Relaxed structures: Ge3N2P2

Biaxial strain was applied to Ge3N2P2 in the (001) plane. Positive strain is tensile. Indices refer to the conventional cell of the ordered crystal (Pm). The atoms and the rest of the lattice relaxed, so that the only stress is the imposed one.

Ge3N2P2 (Pm), -2% biaxial strain in the (001) plane, relaxed in PBE (VASP):
{"group": "Pm", "cell": {"a": 7.73, "b": 3.207, "c": 9.409, "beta": 103.59}, "sites": [["Ge", "1a", 0.4435, 0, 0.2053], ["Ge", "1a", 0.7217, 0, 0.5194], ["Ge", "1a", 0.8797, 0, 0.2352], ["Ge", "1b", 0.0379, 0.5, 0.9305], ["Ge", "1b", 0.2304, 0.5, 0.4071], ["Ge", "1b", 0.5612, 0.5, 0.7753], ["N", "1a", 0.3309, 0, 0.3621], ["N", "1a", 0.6799, 0, 0.3127], ["N", "1b", 0.6475, 0.5, 0.592], ["N", "1b", 0.9957, 0.5, 0.3078], ["P", "1a", 0.041, 0, 0.687], ["P", "1a", 0.8404, 0, 0.9808], ["P", "1b", 0.2248, 0.5, 0.653], ["P", "1b", 0.3654, 0.5, 0.0318]]}

Ge3N2P2 (Pm), -1% biaxial strain in the (001) plane, relaxed in PBE (VASP):
{"group": "Pm", "cell": {"a": 7.809, "b": 3.24, "c": 9.305, "beta": 104.37}, "sites": [["Ge", "1a", 0.4417, 0, 0.2053], ["Ge", "1a", 0.7259, 0, 0.5233], ["Ge", "1a", 0.8755, 0, 0.2342], ["Ge", "1b", 0.0376, 0.5, 0.9289], ["Ge", "1b", 0.2275, 0.5, 0.4049], ["Ge", "1b", 0.5645, 0.5, 0.7784], ["N", "1a", 0.326, 0, 0.3599], ["N", "1a", 0.6789, 0, 0.3134], ["N", "1b", 0.652, 0.5, 0.5949], ["N", "1b", 0.9917, 0.5, 0.3063], ["P", "1a", 0.0455, 0, 0.6884], ["P", "1a", 0.8417, 0, 0.9764], ["P", "1b", 0.2276, 0.5, 0.6547], ["P", "1b", 0.3639, 0.5, 0.031]]}

Ge3N2P2 (Pm), +1% biaxial strain in the (001) plane, relaxed in PBE (VASP):
{"group": "Pm", "cell": {"a": 7.967, "b": 3.305, "c": 9.175, "beta": 105.57}, "sites": [["Ge", "1a", 0.4389, 0, 0.2069], ["Ge", "1a", 0.7342, 0, 0.5291], ["Ge", "1a", 0.8685, 0, 0.233], ["Ge", "1b", 0.0373, 0.5, 0.9263], ["Ge", "1b", 0.2207, 0.5, 0.4003], ["Ge", "1b", 0.5734, 0.5, 0.7821], ["N", "1a", 0.3159, 0, 0.3558], ["N", "1a", 0.677, 0, 0.3147], ["N", "1b", 0.6608, 0.5, 0.5995], ["N", "1b", 0.9845, 0.5, 0.304], ["P", "1a", 0.0532, 0, 0.6897], ["P", "1a", 0.8424, 0, 0.9705], ["P", "1b", 0.2325, 0.5, 0.6568], ["P", "1b", 0.3607, 0.5, 0.0313]]}

Ge3N2P2 (Pm), +2% biaxial strain in the (001) plane, relaxed in PBE (VASP):
{"group": "Pm", "cell": {"a": 8.046, "b": 3.338, "c": 9.107, "beta": 106.28}, "sites": [["Ge", "1a", 0.4368, 0, 0.2082], ["Ge", "1a", 0.739, 0, 0.5327], ["Ge", "1a", 0.8634, 0, 0.2314], ["Ge", "1b", 0.0362, 0.5, 0.923], ["Ge", "1b", 0.2166, 0.5, 0.398], ["Ge", "1b", 0.5833, 0.5, 0.7872], ["N", "1a", 0.311, 0, 0.3544], ["N", "1a", 0.6758, 0, 0.3158], ["N", "1b", 0.6671, 0.5, 0.6035], ["N", "1b", 0.9806, 0.5, 0.3001], ["P", "1a", 0.0572, 0, 0.6892], ["P", "1a", 0.8387, 0, 0.9661], ["P", "1b", 0.2356, 0.5, 0.6584], ["P", "1b", 0.3589, 0.5, 0.032]]}

Ge3N2P2 (Pm), +2% biaxial strain in the (001) plane, other dimensions held, relaxed in PBE (VASP):
{"group": "Pm", "cell": {"a": 8.046, "b": 3.338, "c": 9.252, "beta": 105.25}, "sites": [["Ge", "1a", 0.4384, 0, 0.2096], ["Ge", "1a", 0.7369, 0, 0.5277], ["Ge", "1a", 0.8671, 0, 0.2335], ["Ge", "1b", 0.0392, 0.5, 0.929], ["Ge", "1b", 0.216, 0.5, 0.398], ["Ge", "1b", 0.5756, 0.5, 0.7768], ["N", "1a", 0.3116, 0, 0.3551], ["N", "1a", 0.6761, 0, 0.3147], ["N", "1b", 0.6653, 0.5, 0.5987], ["N", "1b", 0.9816, 0.5, 0.3046], ["P", "1a", 0.0543, 0, 0.6884], ["P", "1a", 0.847, 0, 0.9732], ["P", "1b", 0.2297, 0.5, 0.6541], ["P", "1b", 0.3611, 0.5, 0.0365]]}
